Relaxed structures: Sc3GaO

Films of Sc3GaO with (10-10) faces were cut to different thicknesses. Each has the bulk's composition, and bare surfaces. Indices refer to the conventional cell of the ordered crystal (P63/mmc). The in-plane lattice was held at the bulk's, and all atoms relaxed.

Sc3GaO (P63/mmc), relaxed in PBEsol:
{"group": "P6_3/mmc", "cell": {"a": 6.076, "c": 5.051}, "sites": [["Ga", "2c", "1/3", "2/3", 0.25], ["O", "2a", 0, 0, 0], ["Sc", "6h", 0.1684, 0.3368, 0.75]]}

Sc3GaO (P63/mmc), relaxed in r2SCAN+rVV10:
{"group": "P6_3/mmc", "cell": {"a": 6.108, "c": 5.083}, "sites": [["Ga", "2c", "1/3", "2/3", 0.25], ["O", "2a", 0, 0, 0], ["Sc", "6h", 0.169, 0.3379, 0.75]]}

The (10-10) surface of Sc3GaO (P63/mmc), 5.3 Å film, relaxed in r2SCAN:
10
Lattice="6.1257 0 0 0 5.1008 0 0 0 16.5443" pbc="T T F"
Sc 3.063 3.826 6.476
Ga 0 3.826 6.736
Sc 1.535 1.275 7.316
Sc 4.591 1.275 7.316
O 3.063 0 8.272
O 3.063 2.55 8.272
Sc 1.535 3.826 9.229
Sc 4.591 3.826 9.229
Ga 0 1.275 9.808
Sc 3.063 1.275 10.068

The (10-10) surface of Sc3GaO (P63/mmc), 5.3 Å film, relaxed in PBEsol:
10
Lattice="6.0765 0 0 0 5.0505 0 0 0 16.5443" pbc="T T F"
Sc 3.038 3.788 6.494
Ga 0 3.788 6.765
Sc 1.528 1.263 7.324
Sc 4.548 1.263 7.324
O 3.038 0 8.272
O 3.038 2.525 8.272
Sc 1.528 3.788 9.22
Sc 4.548 3.788 9.22
Ga 0 1.263 9.779
Sc 3.038 1.263 10.051

The (10-10) surface of Sc3GaO (P63/mmc), 5.3 Å film, relaxed in r2SCAN+rVV10:
10
Lattice="6.1082 0 0 0 5.0828 0 0 0 16.5443" pbc="T T F"
Sc 3.054 3.812 6.475
Ga 0 3.812 6.738
Sc 1.528 1.271 7.317
Sc 4.58 1.271 7.317
O 3.054 0 8.272
O 3.054 2.541 8.272
Sc 1.528 3.812 9.227
Sc 4.58 3.812 9.227
Ga 0 1.271 9.806
Sc 3.054 1.271 10.069

The (10-10) surface of Sc3GaO (P63/mmc), 10.5 Å film, relaxed in r2SCAN:
20
Lattice="6.1257 0 0 0 5.1008 0 0 0 21.8066" pbc="T T F"
Sc 3.063 3.826 6.443
Ga 0 3.826 6.69
Sc 1.523 1.275 7.315
Sc 4.603 1.275 7.315
O 3.063 2.559 8.236
O 3.063 5.092 8.236
Sc 1.522 3.826 9.157
Sc 4.604 3.826 9.157
Ga 0 1.275 10.009
Sc 3.063 1.275 10.02
Sc 0 3.826 11.787
Ga 3.063 3.826 11.797
Sc 1.541 1.275 12.65
Sc 4.585 1.275 12.65
O 0 0.009 13.57
O 0 2.542 13.57
Sc 1.54 3.826 14.492
Sc 4.586 3.826 14.492
Ga 3.063 1.275 15.117
Sc 0 1.275 15.363

The (10-10) surface of Sc3GaO (P63/mmc), 10.5 Å film, relaxed in PBEsol:
20
Lattice="6.0765 0 0 0 5.0505 0 0 0 21.8066" pbc="T T F"
Sc 3.038 3.788 6.486
Ga 0 3.788 6.729
Sc 1.507 1.263 7.349
Sc 4.57 1.263 7.349
O 3.038 2.534 8.256
O 3.038 5.042 8.256
Sc 1.516 3.788 9.172
Sc 4.561 3.788 9.172
Ga 0 1.263 10.015
Sc 3.038 1.263 10.019
Sc 0 3.788 11.788
Ga 3.038 3.788 11.791
Sc 1.522 1.263 12.635
Sc 4.554 1.263 12.635
O 0 0.008 13.55
O 0 2.517 13.55
Sc 1.531 3.788 14.457
Sc 4.545 3.788 14.457
Ga 3.038 1.263 15.077
Sc 0 1.263 15.32

The (10-10) surface of Sc3GaO (P63/mmc), 10.5 Å film, relaxed in r2SCAN+rVV10:
20
Lattice="6.1082 0 0 0 5.0828 0 0 0 21.8066" pbc="T T F"
Sc 3.054 3.812 6.448
Ga 0 3.812 6.699
Sc 1.515 1.271 7.324
Sc 4.593 1.271 7.324
O 3.054 2.55 8.241
O 3.054 5.074 8.241
Sc 1.516 3.812 9.162
Sc 4.592 3.812 9.162
Ga 0 1.271 10.012
Sc 3.054 1.271 10.023
Sc 0 3.812 11.783
Ga 3.054 3.812 11.794
Sc 1.538 1.271 12.644
Sc 4.57 1.271 12.644
O 0 0.009 13.565
O 0 2.533 13.565
Sc 1.539 3.812 14.483
Sc 4.569 3.812 14.483
Ga 3.054 1.271 15.108
Sc 0 1.271 15.359

The (10-10) surface of Sc3GaO (P63/mmc), 15.8 Å film, relaxed in r2SCAN:
30
Lattice="6.1257 0 0 0 5.1008 0 0 0 27.0688" pbc="T T F"
Sc 3.063 3.826 6.421
Ga 0 3.826 6.672
Sc 1.527 1.275 7.295
Sc 4.599 1.275 7.295
O 3.063 2.559 8.214
O 3.063 5.092 8.214
Sc 1.528 3.826 9.14
Sc 4.597 3.826 9.14
Ga 0 1.275 9.985
Sc 3.063 1.275 10.009
Sc 0 3.826 11.758
Ga 3.063 3.826 11.769
Sc 1.561 1.275 12.644
Sc 4.565 1.275 12.644
O 0 0 13.534
O 0 2.55 13.534
Sc 1.561 3.826 14.425
Sc 4.565 3.826 14.425
Sc 0 1.275 15.311
Ga 3.063 1.275 15.3
Ga 0 3.826 17.084
Sc 3.063 3.826 17.06
Sc 1.528 1.275 17.929
Sc 4.597 1.275 17.929
O 3.063 0.009 18.854
O 3.063 2.542 18.854
Sc 1.527 3.826 19.774
Sc 4.599 3.826 19.774
Ga 0 1.275 20.397
Sc 3.063 1.275 20.648

The (10-10) surface of Sc3GaO (P63/mmc), 15.8 Å film, relaxed in PBEsol:
30
Lattice="6.0765 0 0 0 5.0505 0 0 0 27.0688" pbc="T T F"
Sc 3.038 3.788 6.485
Ga 0 3.788 6.729
Sc 1.51 1.263 7.35
Sc 4.566 1.263 7.35
O 3.038 2.533 8.258
O 3.038 5.043 8.258
Sc 1.519 3.788 9.174
Sc 4.558 3.788 9.174
Ga 0 1.263 10.014
Sc 3.038 1.263 10.031
Sc 0 3.788 11.775
Ga 3.038 3.788 11.783
Sc 1.541 1.263 12.652
Sc 4.535 1.263 12.652
O 0 0 13.534
O 0 2.525 13.534
Sc 1.541 3.788 14.417
Sc 4.535 3.788 14.417
Sc 0 1.263 15.294
Ga 3.038 1.263 15.286
Sc 3.038 3.788 17.037
Ga 0 3.788 17.055
Sc 1.519 1.263 17.895
Sc 4.558 1.263 17.895
O 3.038 0.008 18.811
O 3.038 2.518 18.811
Sc 1.51 3.788 19.719
Sc 4.566 3.788 19.719
Ga 0 1.263 20.34
Sc 3.038 1.263 20.584

The (10-10) surface of Sc3GaO (P63/mmc), 15.8 Å film, relaxed in r2SCAN+rVV10:
30
Lattice="6.1082 0 0 0 5.0828 0 0 0 27.0688" pbc="T T F"
Sc 3.054 3.812 6.433
Ga 0 3.812 6.688
Sc 1.519 1.271 7.311
Sc 4.589 1.271 7.311
O 3.054 2.55 8.226
O 3.054 5.074 8.226
Sc 1.523 3.812 9.152
Sc 4.585 3.812 9.152
Ga 0 1.271 9.995
Sc 3.054 1.271 10.02
Sc 0 3.812 11.761
Ga 3.054 3.812 11.774
Sc 1.558 1.271 12.645
Sc 4.551 1.271 12.645
O 0 0 13.534
O 0 2.541 13.534
Sc 1.558 3.812 14.424
Sc 4.551 3.812 14.424
Sc 0 1.271 15.308
Ga 3.054 1.271 15.295
Sc 3.054 3.812 17.049
Ga 0 3.812 17.074
Sc 1.523 1.271 17.916
Sc 4.585 1.271 17.916
O 3.054 0.008 18.842
O 3.054 2.533 18.842
Sc 1.519 3.812 19.758
Sc 4.589 3.812 19.758
Ga 0 1.271 20.38
Sc 3.054 1.271 20.636

The (10-10) surface of Sc3GaO (P63/mmc), 21.0 Å film, relaxed in r2SCAN:
40
Lattice="6.1257 0 0 0 5.1008 0 0 0 32.331" pbc="T T F"
Sc 3.063 3.826 6.399
Ga 0 3.826 6.651
Sc 1.528 1.275 7.273
Sc 4.598 1.275 7.273
O 3.063 2.559 8.194
O 3.063 5.093 8.194
Sc 1.528 3.826 9.118
Sc 4.598 3.826 9.118
Ga 0 1.275 9.964
Sc 3.063 1.275 9.991
Sc 0 3.826 11.734
Ga 3.063 3.826 11.748
Sc 1.559 1.275 12.624
Sc 4.567 1.275 12.624
O 0 0 13.512
O 0 2.55 13.512
Sc 1.554 3.826 14.41
Sc 4.572 3.826 14.41
Sc 0 1.275 15.298
Ga 3.063 1.275 15.279
Sc 3.063 3.826 17.034
Ga 0 3.826 17.052
Sc 1.509 1.275 17.921
Sc 4.617 1.275 17.921
O 3.063 0 18.819
O 3.063 2.551 18.819
Sc 1.504 3.826 19.707
Sc 4.621 3.826 19.707
Ga 0 1.275 20.583
Sc 3.063 1.275 20.597
Sc 0 3.826 22.34
Ga 3.063 3.826 22.367
Sc 1.535 1.275 23.213
Sc 4.591 1.275 23.213
O 0 0.008 24.137
O 0 2.542 24.137
Sc 1.535 3.826 25.058
Sc 4.59 3.826 25.058
Ga 3.063 1.275 25.68
Sc 0 1.275 25.932

The (10-10) surface of Sc3GaO (P63/mmc), 21.0 Å film, relaxed in PBEsol:
40
Lattice="6.0765 0 0 0 5.0505 0 0 0 32.331" pbc="T T F"
Sc 3.038 3.788 6.486
Ga 0 3.788 6.731
Sc 1.511 1.263 7.35
Sc 4.565 1.263 7.35
O 3.038 2.533 8.259
O 3.038 5.043 8.259
Sc 1.519 3.788 9.174
Sc 4.558 3.788 9.174
Ga 0 1.263 10.013
Sc 3.038 1.263 10.034
Sc 0 3.788 11.774
Ga 3.038 3.788 11.783
Sc 1.54 1.263 12.653
Sc 4.536 1.263 12.653
O 0 0.001 13.534
O 0 2.525 13.534
Sc 1.536 3.788 14.423
Sc 4.54 3.788 14.423
Sc 0 1.263 15.302
Ga 3.038 1.263 15.287
Ga 0 3.788 17.044
Sc 3.038 3.788 17.029
Sc 1.502 1.263 17.908
Sc 4.575 1.263 17.908
O 3.038 2.526 18.797
O 3.038 5.05 18.797
Sc 1.498 3.788 19.678
Sc 4.578 3.788 19.678
Ga 0 1.263 20.548
Sc 3.038 1.263 20.557
Sc 0 3.788 22.297
Ga 3.038 3.788 22.318
Sc 1.519 1.263 23.157
Sc 4.557 1.263 23.157
O 0 0.008 24.072
O 0 2.518 24.072
Sc 1.527 3.788 24.981
Sc 4.549 3.788 24.981
Ga 3.038 1.263 25.6
Sc 0 1.263 25.845

The (10-10) surface of Sc3GaO (P63/mmc), 21.0 Å film, relaxed in r2SCAN+rVV10:
40
Lattice="6.1082 0 0 0 5.0828 0 0 0 32.331" pbc="T T F"
Sc 3.054 3.812 6.418
Ga 0 3.812 6.675
Sc 1.52 1.271 7.297
Sc 4.588 1.271 7.297
O 3.054 2.549 8.214
O 3.054 5.075 8.214
Sc 1.522 3.812 9.138
Sc 4.586 3.812 9.138
Ga 0 1.271 9.982
Sc 3.054 1.271 10.009
Sc 0 3.812 11.745
Ga 3.054 3.812 11.76
Sc 1.556 1.271 12.632
Sc 4.552 1.271 12.632
O 0 0 13.52
O 0 2.541 13.52
Sc 1.551 3.812 14.416
Sc 4.557 3.812 14.416
Sc 0 1.271 15.302
Ga 3.054 1.271 15.282
Ga 0 3.812 17.049
Sc 3.054 3.812 17.029
Sc 1.503 1.271 17.915
Sc 4.605 1.271 17.915
O 3.054 0 18.811
O 3.054 2.542 18.811
Sc 1.498 3.812 19.699
Sc 4.61 3.812 19.699
Ga 0 1.271 20.571
Sc 3.054 1.271 20.586
Sc 0 3.812 22.322
Ga 3.054 3.812 22.349
Sc 1.532 1.271 23.193
Sc 4.577 1.271 23.193
O 0 0.008 24.117
O 0 2.533 24.117
Sc 1.534 3.812 25.035
Sc 4.574 3.812 25.035
Ga 3.054 1.271 25.656
Sc 0 1.271 25.913
